BaSrZrTiO6 (Pm)

This crystal was modelled from BaSrTi2O6 (Amm2; itself made from BaTiO3 by substitution) by replacing 50% of the Ti by Zr in an ordered pattern.

Method
We optimised the atoms and lattice with plane-wave PBE in GPAW, keeping the symmetry. We then ran the hybrid HSE06 (VASP) on the result. For comparison we relaxed it with the machine-learned potential MACE-MPA-0.

Computing times, on virtual CPUs of a shared server
Method | k-points | One run
PBE (GPAW) | 6×4×4 | 3.5 min on 4 CPUs
TPSS (Quantum ESPRESSO) | 6×4×4 | not given
HSE06 (VASP) | 4×2×2 | not given
MACE-MPA-0 | n/a | 1.1 s on 1 CPU
One run is the wall time to compute the 10-atom cell from scratch, at fixed geometry with those k-points, plus any analysis of its bands, orbitals and charges, which differs between methods.

A machine-learned potential finds that this structure, once disturbed, distorts and gains at least 11 meV per atom.

Structure
The crystal is monoclinic (Pm). Its primitive cell in JSON:
{"lattice_angstrom": [[0.0, 0.0, 4.1063], [4.0805, 4.0969, 0.0], [-4.0776, 4.0938, 0.0]], "species": ["O", "O", "O", "O", "O", "O", "Zr", "Ti", "Sr", "Ba"], "fractional": [[0.0, 0.2089, 0.2235], [0.5, 0.4774, 0.9672], [0.0, 0.2042, 0.7155], [0.0, 0.7258, 0.7111], [0.5, 0.9642, 0.468], [0.0, 0.7284, 0.2195], [0.0, 0.4586, 0.9619], [0.0, 0.9584, 0.4589], [0.5, 0.954, 0.9517], [0.5, 0.46, 0.4627]]}

Stability
At 0 K, MACE-MPA-0 finds it unstable, with imaginary vibration at the zone centre (down to 276i cm⁻¹).

Properties
Property | PBE | HSE06 | MACE-MPA-0
Band gap (eV) | 2.30 | 3.73 | n/a
Formation energy (eV/atom) | −3.169 | n/a | −3.295
Volume per atom (Å³) | 13.72 | n/a | 13.94
Harmonic-mean electron mass (m_e) | 0.693 | n/a | n/a

In PBE the gap is indirect; the valence edge is mainly O p; the conduction edge is mainly Ti d and Zr d.

Experiment
A sample of this composition has been made, with a cell that fits Pm-3m (Rout, 2006).